Relaxed structures: SnAl2

Biaxial strain was applied to SnAl2 in the (010) plane. Positive strain is tensile. The atoms and the rest of the lattice relaxed, so that the only stress is the imposed one.

SnAl2 (Immm), -1.6% biaxial strain in the (010) plane, relaxed in PBE (VASP):
{"group": "Immm", "cell": {"a": 3.027, "b": 4.011, "c": 10.073}, "sites": [["Al", "4i", 0, 0, 0.1853], ["Sn", "2c", 0, 0, 0.5]]}

SnAl2 (Immm), -0.8% biaxial strain in the (010) plane, relaxed in PBE (VASP):
{"group": "Immm", "cell": {"a": 3.051, "b": 3.982, "c": 10.155}, "sites": [["Al", "4i", 0, 0, 0.1854], ["Sn", "2c", 0, 0, 0.5]]}

SnAl2 (Immm), +0.8% biaxial strain in the (010) plane, relaxed in PBE (VASP):
{"group": "Immm", "cell": {"a": 3.1, "b": 3.935, "c": 10.319}, "sites": [["Al", "4i", 0, 0, 0.1856], ["Sn", "2c", 0, 0, 0.5]]}

SnAl2 (Immm), +1.6% biaxial strain in the (010) plane, relaxed in PBE (VASP):
{"group": "Immm", "cell": {"a": 3.125, "b": 3.895, "c": 10.401}, "sites": [["Al", "4i", 0, 0, 0.1857], ["Sn", "2c", 0, 0, 0.5]]}

SnAl2 (Immm), +1.6% biaxial strain in the (010) plane, other dimensions held, relaxed in PBE (VASP):
{"group": "Immm", "cell": {"a": 3.125, "b": 3.963, "c": 10.401}, "sites": [["Al", "4i", 0, 0, 0.1863], ["Sn", "2c", 0, 0, 0.5]]}
